Relaxed structures: YRuGa

One point defect at a time was put into YRuGa: Ga vacancy; Y-on-Ga antisite; Ga-on-Y antisite. The perfect cell has 36 atoms. Its lattice was held, and the atoms relaxed.

A neutral Ga vacancy in YRuGa (P-6m2), 36-atom cell, relaxed in r2SCAN:
{"group": "P-6m2", "cell": {"a": 8.66, "c": 10.805}, "sites": [["Ga", "2g", 0, 0, 0.3498], ["Ga", "3j", 0.0041, 0.502, 0], ["Ga", "6n", 0.0009, 0.5005, 0.3252], ["Ru", "1c", "1/3", "2/3", 0], ["Ru", "2h", "1/3", "2/3", 0.3297], ["Ru", "3j", 0.3318, 0.1659, 0], ["Ru", "6n", 0.3336, 0.1668, 0.3328], ["Y", "1f", "2/3", "1/3", 0.5], ["Y", "2i", "2/3", "1/3", 0.158], ["Y", "3k", 0.1734, 0.3467, 0.5], ["Y", "6n", 0.1563, 0.3125, 0.1634]]}

A neutral Ga vacancy in YRuGa (P-6m2), 36-atom cell, relaxed in PBEsol:
{"group": "P-6m2", "cell": {"a": 8.635, "c": 10.545}, "sites": [["Ga", "2g", 0, 0, 0.3565], ["Ga", "3j", 0.0056, 0.5028, 0], ["Ga", "6n", 0.0007, 0.5004, 0.3228], ["Ru", "1c", "1/3", "2/3", 0], ["Ru", "2h", "1/3", "2/3", 0.3268], ["Ru", "3j", 0.3335, 0.1667, 0], ["Ru", "6n", 0.3332, 0.1666, 0.3333], ["Y", "1f", "2/3", "1/3", 0.5], ["Y", "2i", "2/3", "1/3", 0.1586], ["Y", "3k", 0.1762, 0.3523, 0.5], ["Y", "6n", 0.154, 0.3079, 0.1636]]}

A neutral Y-on-Ga antisite in YRuGa (P-6m2), 36-atom cell, relaxed in r2SCAN:
{"group": "P-6m2", "cell": {"a": 8.66, "c": 10.805}, "sites": [["Ga", "2g", 0, 0, 0.3116], ["Ga", "3j", 0.0005, 0.5002, 0], ["Ga", "6n", 0.5007, 0.0014, 0.3429], ["Ru", "1c", "1/3", "2/3", 0], ["Ru", "2h", "1/3", "2/3", 0.342], ["Ru", "3j", 0.3421, 0.1711, 0], ["Ru", "6n", 0.3321, 0.1661, 0.3291], ["Y", "1a", 0, 0, 0], ["Y", "1f", "2/3", "1/3", 0.5], ["Y", "2i", "2/3", "1/3", 0.1694], ["Y", "3k", 0.1573, 0.3145, 0.5], ["Y", "6n", 0.1793, 0.3586, 0.1732]]}

A neutral Y-on-Ga antisite in YRuGa (P-6m2), 36-atom cell, relaxed in PBEsol:
{"group": "P-6m2", "cell": {"a": 8.635, "c": 10.545}, "sites": [["Ga", "2g", 0, 0, 0.308], ["Ga", "3j", 0.5004, 0.0007, 0], ["Ga", "6n", 0.5004, 0.0007, 0.3448], ["Ru", "1c", "1/3", "2/3", 0], ["Ru", "2h", "1/3", "2/3", 0.3446], ["Ru", "3j", 0.341, 0.1705, 0], ["Ru", "6n", 0.3326, 0.1663, 0.3277], ["Y", "1a", 0, 0, 0], ["Y", "1f", "2/3", "1/3", 0.5], ["Y", "2i", "2/3", "1/3", 0.1697], ["Y", "3k", 0.1544, 0.3088, 0.5], ["Y", "6n", 0.1798, 0.3597, 0.173]]}

A neutral Ga-on-Y antisite in YRuGa (P-6m2), 36-atom cell, relaxed in r2SCAN:
{"group": "P-6m2", "cell": {"a": 8.66, "c": 10.805}, "sites": [["Ga", "1a", 0, 0, 0], ["Ga", "1d", "1/3", "2/3", 0.5], ["Ga", "2h", "1/3", "2/3", 0.1795], ["Ga", "3k", 0.3316, 0.1658, 0.5], ["Ga", "6n", 0.3375, 0.1688, 0.1554], ["Ru", "1f", "2/3", "1/3", 0.5], ["Ru", "2i", "2/3", "1/3", 0.1592], ["Ru", "3k", 0.166, 0.3321, 0.5], ["Ru", "6n", 0.1611, 0.3223, 0.1547], ["Y", "2g", 0, 0, 0.3252], ["Y", "3j", 0.0201, 0.51, 0], ["Y", "6n", 0.5024, 0.0048, 0.3314]]}

A neutral Ga-on-Y antisite in YRuGa (P-6m2), 36-atom cell, relaxed in PBEsol:
{"group": "P-6m2", "cell": {"a": 8.635, "c": 10.545}, "sites": [["Ga", "1a", 0, 0, 0], ["Ga", "1d", "1/3", "2/3", 0.5], ["Ga", "2h", "1/3", "2/3", 0.1858], ["Ga", "3k", 0.3301, 0.1651, 0.5], ["Ga", "6n", 0.3373, 0.1686, 0.153], ["Ru", "1f", "2/3", "1/3", 0.5], ["Ru", "2i", "2/3", "1/3", 0.156], ["Ru", "3k", 0.1663, 0.3327, 0.5], ["Ru", "6n", 0.1618, 0.3235, 0.1546], ["Y", "2g", 0, 0, 0.3229], ["Y", "3j", 0.0265, 0.5132, 0], ["Y", "6n", 0.5042, 0.0084, 0.3315]]}
